Relaxed structures: LaRh3Ga2

In LaRh3Ga2, one La atom in 6 was replaced by Ca, Sr or Ba. All runs used one cell of 36 atoms, in which the atoms and the lattice relaxed.

LaRh3Ga2 (P6/mmm), relaxed in r2SCAN (our DFT code):
{"group": "P6/mmm", "cell": {"a": 5.646, "c": 3.801}, "sites": [["Ga", "2c", "1/3", "2/3", 0], ["La", "1a", 0, 0, 0], ["Rh", "3g", 0, 0.5, 0.5]]}

LaRh3Ga2 (P6/mmm), relaxed in GAM (VASP):
{"group": "P6/mmm", "cell": {"a": 5.668, "c": 3.923}, "sites": [["Ga", "2c", "1/3", "2/3", 0], ["La", "1a", 0, 0, 0], ["Rh", "3g", 0, 0.5, 0.5]]}

LaRh3Ga2 (P6/mmm), relaxed in HSE06 (our DFT code):
{"group": "P6/mmm", "cell": {"a": 5.662, "c": 3.766}, "sites": [["Ga", "2c", "1/3", "2/3", 0], ["La", "1a", 0, 0, 0], ["Rh", "3g", 0, 0.5, 0.5]]}

Ca substituting for La in LaRh3Ga2 (P6/mmm), 1 in 6, relaxed in r2SCAN (our DFT code):
{"group": "R-3m", "cell": {"a": 9.762, "c": 22.8}, "sites": [["Ca", "3a", 0, 0, 0], ["Ga", "18f", 0, 0.3279, 0], ["Ga", "18g", 0, 0.332, 0.5], ["La", "3b", 0, 0, 0.5], ["La", "6c", 0, 0, 0.1624], ["La", "6c", 0, 0, 0.3312], ["Rh", "18h", 0.0002, 0.5001, 0.0823], ["Rh", "18h", 0.0014, 0.5007, 0.4174], ["Rh", "18h", 0.0018, 0.5009, 0.2497]]}

Ca substituting for La in LaRh3Ga2 (P6/mmm), 1 in 6, relaxed in PBEsol (our DFT code):
{"group": "R-3m", "cell": {"a": 9.658, "c": 22.844}, "sites": [["Ca", "3a", 0, 0, 0], ["Ga", "18f", 0, 0.3282, 0], ["Ga", "18g", 0, 0.3321, 0.5], ["La", "3b", 0, 0, 0.5], ["La", "6c", 0, 0, 0.1625], ["La", "6c", 0, 0, 0.3312], ["Rh", "18h", 0, 0.5, 0.9176], ["Rh", "18h", 0.0017, 0.5008, 0.4174], ["Rh", "18h", 0.0023, 0.5011, 0.2497]]}

Ca substituting for La in LaRh3Ga2 (P6/mmm), 1 in 6, relaxed in GAM (VASP):
{"group": "R-3m", "cell": {"a": 9.821, "c": 23.493}, "sites": [["Ca", "3a", 0, 0, 0], ["Ga", "18f", 0, 0.3294, 0], ["Ga", "18g", 0, 0.3319, 0.5], ["La", "3b", 0, 0, 0.5], ["La", "6c", 0, 0, 0.1665], ["La", "6c", 0, 0, 0.3331], ["Rh", "18h", 0.0001, 0.5, 0.9175], ["Rh", "18h", 0.0014, 0.5007, 0.4173], ["Rh", "18h", 0.0015, 0.5007, 0.2499]]}

Ca substituting for La in LaRh3Ga2 (P6/mmm), 1 in 6, relaxed in HSE06 (our DFT code):
{"group": "R-3m", "cell": {"a": 9.797, "c": 22.576}, "sites": [["Ca", "3a", 0, 0, 0], ["Ga", "18f", 0, 0.3283, 0], ["Ga", "18g", 0, 0.3319, 0.5], ["La", "3b", 0, 0, 0.5], ["La", "6c", 0, 0, 0.1624], ["La", "6c", 0, 0, 0.3311], ["Rh", "18h", 0.0002, 0.5001, 0.0822], ["Rh", "18h", 0.0021, 0.501, 0.2498], ["Rh", "18h", 0.0021, 0.5011, 0.4174]]}

Sr substituting for La in LaRh3Ga2 (P6/mmm), 1 in 6, relaxed in r2SCAN (our DFT code):
{"group": "R-3m", "cell": {"a": 9.788, "c": 22.797}, "sites": [["Ga", "18f", 0, 0.3311, 0], ["Ga", "18g", 0, 0.3328, 0.5], ["La", "3b", 0, 0, 0.5], ["La", "6c", 0, 0, 0.1644], ["La", "6c", 0, 0, 0.3321], ["Rh", "18h", 0.0004, 0.5002, 0.9171], ["Rh", "18h", 0.0046, 0.5023, 0.2497], ["Rh", "18h", 0.0046, 0.5023, 0.4172], ["Sr", "3a", 0, 0, 0]]}

Sr substituting for La in LaRh3Ga2 (P6/mmm), 1 in 6, relaxed in PBEsol (our DFT code):
{"group": "R-3m", "cell": {"a": 9.682, "c": 22.839}, "sites": [["Ga", "18f", 0, 0.3311, 0], ["Ga", "18g", 0, 0.3328, 0.5], ["La", "3b", 0, 0, 0.5], ["La", "6c", 0, 0, 0.1644], ["La", "6c", 0, 0, 0.3321], ["Rh", "18h", 0.0005, 0.5003, 0.9171], ["Rh", "18h", 0.0047, 0.5023, 0.4172], ["Rh", "18h", 0.0049, 0.5024, 0.2497], ["Sr", "3a", 0, 0, 0]]}

Sr substituting for La in LaRh3Ga2 (P6/mmm), 1 in 6, relaxed in GAM (VASP):
{"group": "R-3m", "cell": {"a": 9.844, "c": 23.5}, "sites": [["Ga", "18f", 0, 0.3331, 0], ["Ga", "18g", 0, 0.3332, 0.5], ["La", "3b", 0, 0, 0.5], ["La", "6c", 0, 0, 0.1676], ["La", "6c", 0, 0, 0.3335], ["Rh", "18h", 0.0004, 0.5002, 0.9167], ["Rh", "18h", 0.0038, 0.5019, 0.4169], ["Rh", "18h", 0.0038, 0.5019, 0.2499], ["Sr", "3a", 0, 0, 0]]}

Sr substituting for La in LaRh3Ga2 (P6/mmm), 1 in 6, relaxed in HSE06 (our DFT code):
{"group": "R-3m", "cell": {"a": 9.82, "c": 22.581}, "sites": [["Ga", "18f", 0, 0.3312, 0], ["Ga", "18g", 0, 0.3328, 0.5], ["La", "3b", 0, 0, 0.5], ["La", "6c", 0, 0, 0.1646], ["La", "6c", 0, 0, 0.3321], ["Rh", "18h", 0.0003, 0.5002, 0.9171], ["Rh", "18h", 0.0047, 0.5024, 0.2497], ["Rh", "18h", 0.005, 0.5025, 0.4172], ["Sr", "3a", 0, 0, 0]]}

Ba substituting for La in LaRh3Ga2 (P6/mmm), 1 in 6, relaxed in r2SCAN (our DFT code):
{"group": "R-3m", "cell": {"a": 9.821, "c": 22.792}, "sites": [["Ba", "3a", 0, 0, 0], ["Ga", "18f", 0, 0.3352, 0], ["Ga", "18g", 0, 0.3339, 0.5], ["La", "3b", 0, 0, 0.5], ["La", "6c", 0, 0, 0.1662], ["La", "6c", 0, 0, 0.333], ["Rh", "18h", 0.0008, 0.5004, 0.9162], ["Rh", "18h", 0.0082, 0.5041, 0.2496], ["Rh", "18h", 0.0089, 0.5045, 0.417]]}

Ba substituting for La in LaRh3Ga2 (P6/mmm), 1 in 6, relaxed in PBEsol (our DFT code):
{"group": "R-3m", "cell": {"a": 9.709, "c": 22.835}, "sites": [["Ba", "3a", 0, 0, 0], ["Ga", "18f", 0, 0.3346, 0], ["Ga", "18g", 0, 0.3338, 0.5], ["La", "3b", 0, 0, 0.5], ["La", "6c", 0, 0, 0.1661], ["La", "6c", 0, 0, 0.333], ["Rh", "18h", 0.0007, 0.5004, 0.9163], ["Rh", "18h", 0.0079, 0.504, 0.2496], ["Rh", "18h", 0.0084, 0.5042, 0.417]]}

Ba substituting for La in LaRh3Ga2 (P6/mmm), 1 in 6, relaxed in GAM (VASP):
{"group": "R-3m", "cell": {"a": 9.869, "c": 23.514}, "sites": [["Ba", "3a", 0, 0, 0], ["Ga", "18f", 0, 0.3372, 0], ["Ga", "18g", 0, 0.3346, 0.5], ["La", "3b", 0, 0, 0.5], ["La", "6c", 0, 0, 0.1679], ["La", "6c", 0, 0, 0.3336], ["Rh", "18h", 0.0004, 0.5002, 0.9158], ["Rh", "18h", 0.0064, 0.5032, 0.2498], ["Rh", "18h", 0.0068, 0.5034, 0.4165]]}

Ba substituting for La in LaRh3Ga2 (P6/mmm), 1 in 6, relaxed in HSE06 (our DFT code):
{"group": "R-3m", "cell": {"a": 9.845, "c": 22.593}, "sites": [["Ba", "3a", 0, 0, 0], ["Ga", "18f", 0, 0.335, 0], ["Ga", "18g", 0, 0.3339, 0.5], ["La", "3b", 0, 0, 0.5], ["La", "6c", 0, 0, 0.1666], ["La", "6c", 0, 0, 0.3332], ["Rh", "18h", 0.0008, 0.5004, 0.9162], ["Rh", "18h", 0.0079, 0.5039, 0.2496], ["Rh", "18h", 0.0089, 0.5045, 0.417]]}
